Relaxed structures: Hg6S2Se3Te

In Hg6S2Se3Te, one S atom in 8 (site 2 of 2) was replaced by N, Cl or Br. All runs used one cell of 48 atoms, in which the atoms and the lattice relaxed.

N substituting for S (site 2 of 2) in Hg6S2Se3Te (P3m1), 1 in 8, spin-polarized, relaxed in LDA:
48
Lattice="8.4985 0.0009 -0.0003 -4.2485 7.362 -0.0011 -0.0008 -0.0035 20.8069" pbc="T T T"
Se 2.025 1.157 2.199
Se 6.473 1.159 2.194
Se 4.265 5.023 2.191
Se 0.005 4.902 2.498
Hg 2.253 3.615 2.944
Hg 4.245 0.123 2.987
Hg 6.272 3.599 2.978
Hg 4.245 7.357 3.391
Te 4.257 0.004 5.884
Te 2.131 3.665 5.861
Te 6.361 3.685 5.879
Te -4.243 7.353 6.125
Hg 0.008 4.898 7.106
Hg 2.206 1.271 7.188
Hg 6.307 1.278 7.181
Hg 4.232 4.809 7.191
Se 0.002 4.904 9.703
Se 2.143 1.223 9.768
Se 6.368 1.241 9.764
Se 4.239 4.89 9.77
Hg 0 -0.002 10.666
Hg -2.11 3.699 10.702
Hg 2.099 3.676 10.706
Hg 0.017 7.337 10.699
S -2.117 3.676 13.198
S 2.125 3.683 13.201
S -4.247 7.358 13.179
S -0.002 7.355 13.196
Hg 2.111 1.239 13.945
Hg 6.369 1.203 13.944
Hg 0.001 4.906 13.94
Hg 4.273 4.911 13.944
Se 2.215 1.141 16.562
Se 6.406 1.342 16.561
Se 0.003 4.905 16.558
Se 4.136 4.874 16.562
Hg 0.004 -0.002 17.376
Hg 2.02 3.545 17.542
Hg -2.184 3.838 17.541
Hg 0.174 7.332 17.541
N 0.004 -0.001 19.693
S 4.337 0.014 20.049
S 2.098 3.604 20.049
S 6.322 3.743 20.048
Hg 1.999 0.213 20.19
Hg 7.321 1.621 20.184
Hg 3.439 5.529 20.185
Hg -0.001 4.909 20.643

Cl substituting for S (site 2 of 2) in Hg6S2Se3Te (P3m1), 1 in 8, relaxed in LDA:
{"group": "P3m1", "cell": {"a": 8.605, "c": 20.878}, "sites": [["Cl", "1a", 0, 0, 0.9554], ["Hg", "1a", 0, 0, 0.1569], ["Hg", "1a", 0, 0, 0.5129], ["Hg", "1a", 0, 0, 0.8181], ["Hg", "1b", "1/3", "2/3", 0.3458], ["Hg", "1b", "1/3", "2/3", 0.6595], ["Hg", "1b", "1/3", "2/3", 0.9933], ["Hg", "3d", 0.0061, 0.5031, 0.8306], ["Hg", "3d", 0.3319, 0.166, 0.3458], ["Hg", "3d", 0.3341, 0.167, 0.6637], ["Hg", "3d", 0.3686, 0.1843, 0.9899], ["Hg", "3d", 0.5005, 0.0009, 0.511], ["Hg", "3d", 0.5011, 0.0022, 0.159], ["S", "1a", 0, 0, 0.6344], ["S", "3d", 0.007, 0.5035, 0.9531], ["S", "3d", 0.5005, 0.001, 0.6329], ["Se", "1b", "1/3", "2/3", 0.1181], ["Se", "1b", "1/3", "2/3", 0.4705], ["Se", "1b", "1/3", "2/3", 0.7884], ["Se", "3d", 0.3321, 0.1661, 0.4703], ["Se", "3d", 0.3333, 0.1666, 0.1146], ["Se", "3d", 0.3381, 0.1691, 0.7925], ["Te", "1a", 0, 0, 0.2896], ["Te", "3d", 0.5002, 0.0005, 0.2914]]}

Br substituting for S (site 2 of 2) in Hg6S2Se3Te (P3m1), 1 in 8, relaxed in LDA:
{"group": "P3m1", "cell": {"a": 8.612, "c": 20.925}, "sites": [["Br", "1a", 0, 0, 0.9553], ["Hg", "1a", 0, 0, 0.1554], ["Hg", "1a", 0, 0, 0.5133], ["Hg", "1a", 0, 0, 0.8137], ["Hg", "1b", "1/3", "2/3", 0.3457], ["Hg", "1b", "1/3", "2/3", 0.66], ["Hg", "1b", "1/3", "2/3", 0.9934], ["Hg", "3d", 0.0056, 0.5028, 0.8306], ["Hg", "3d", 0.3297, 0.1648, 0.346], ["Hg", "3d", 0.3354, 0.1677, 0.6626], ["Hg", "3d", 0.374, 0.187, 0.9915], ["Hg", "3d", 0.5003, 0.0005, 0.1604], ["Hg", "3d", 0.5003, 0.0006, 0.5106], ["S", "1a", 0, 0, 0.6344], ["S", "3d", 0.0067, 0.5034, 0.9531], ["S", "3d", 0.5002, 0.0003, 0.6322], ["Se", "1b", "1/3", "2/3", 0.1181], ["Se", "1b", "1/3", "2/3", 0.4702], ["Se", "1b", "1/3", "2/3", 0.7887], ["Se", "3d", 0.3317, 0.1658, 0.4703], ["Se", "3d", 0.3354, 0.1677, 0.1158], ["Se", "3d", 0.3397, 0.1698, 0.7912], ["Te", "1a", 0, 0, 0.2885], ["Te", "3d", 0.5005, 0.0011, 0.2924]]}

Br substituting for S (site 2 of 2) in Hg6S2Se3Te (P3m1), 1 in 8, relaxed in r2SCAN:
{"group": "P3m1", "cell": {"a": 8.792, "c": 21.368}, "sites": [["Br", "1a", 0, 0, 0.9556], ["Hg", "1a", 0, 0, 0.1525], ["Hg", "1a", 0, 0, 0.5138], ["Hg", "1a", 0, 0, 0.8111], ["Hg", "1b", "1/3", "2/3", 0.3443], ["Hg", "1b", "1/3", "2/3", 0.6599], ["Hg", "1b", "1/3", "2/3", 0.995], ["Hg", "3d", 0.0003, 0.5002, 0.5099], ["Hg", "3d", 0.0056, 0.5028, 0.8301], ["Hg", "3d", 0.3259, 0.1629, 0.3463], ["Hg", "3d", 0.3365, 0.1682, 0.6624], ["Hg", "3d", 0.3787, 0.1893, 0.9925], ["Hg", "3d", 0.5, 0.0001, 0.1618], ["S", "1a", 0, 0, 0.6346], ["S", "3d", 0.0061, 0.5031, 0.9531], ["S", "3d", 0.5, 0, 0.6316], ["Se", "1b", "1/3", "2/3", 0.1188], ["Se", "1b", "1/3", "2/3", 0.4693], ["Se", "1b", "1/3", "2/3", 0.7891], ["Se", "3d", 0.3313, 0.1657, 0.4705], ["Se", "3d", 0.3371, 0.1686, 0.116], ["Se", "3d", 0.3396, 0.1698, 0.7911], ["Te", "1a", 0, 0, 0.2871], ["Te", "3d", 0.5014, 0.0027, 0.2933]]}
